Relaxed structures: WReP2

Superlattices of WReP2 and NbReP2 were built with (010) interfaces. Each has n planes of W and then n of Nb, and n was varied. Indices refer to the conventional cell of the ordered crystal (Pmm2). On the hexagonal axes of the simpler crystal in which Re and W aren't told apart, (010) is of the type {11-20}. Each stands free: its atoms and lattice relaxed, so the two kinds of layer share one in-plane lattice. The two pure crystals are given unstrained, in the same structure.

WReP2 (Pmm2), relaxed in PBEsol (VASP):
{"group": "Pmm2", "cell": {"a": 3.124, "b": 3.248, "c": 5.568}, "sites": [["P", "1c", 0.5, 0, 0.334], ["P", "1d", 0.5, 0.5, 0.8337], ["Re", "1a", 0, 0, 0.0003], ["W", "1b", 0, 0.5, 0.4987]]}

NbWRe2P4 (Pmm2), 2 + 2 superlattice, relaxed in PBEsol (VASP):
{"group": "Pmm2", "cell": {"a": 3.174, "b": 12.923, "c": 5.59}, "sites": [["Nb", "2g", 0, 0.3724, 0.4986], ["P", "1c", 0.5, 0, 0.6728], ["P", "1d", 0.5, 0.5, 0.6641], ["P", "2h", 0.5, 0.1254, 0.1701], ["P", "2h", 0.5, 0.2466, 0.6683], ["P", "2h", 0.5, 0.3754, 0.1596], ["Re", "1a", 0, 0, 0.0037], ["Re", "1b", 0, 0.5, 0.9954], ["Re", "2g", 0, 0.2486, 0.9989], ["W", "2g", 0, 0.1225, 0.5032]]}
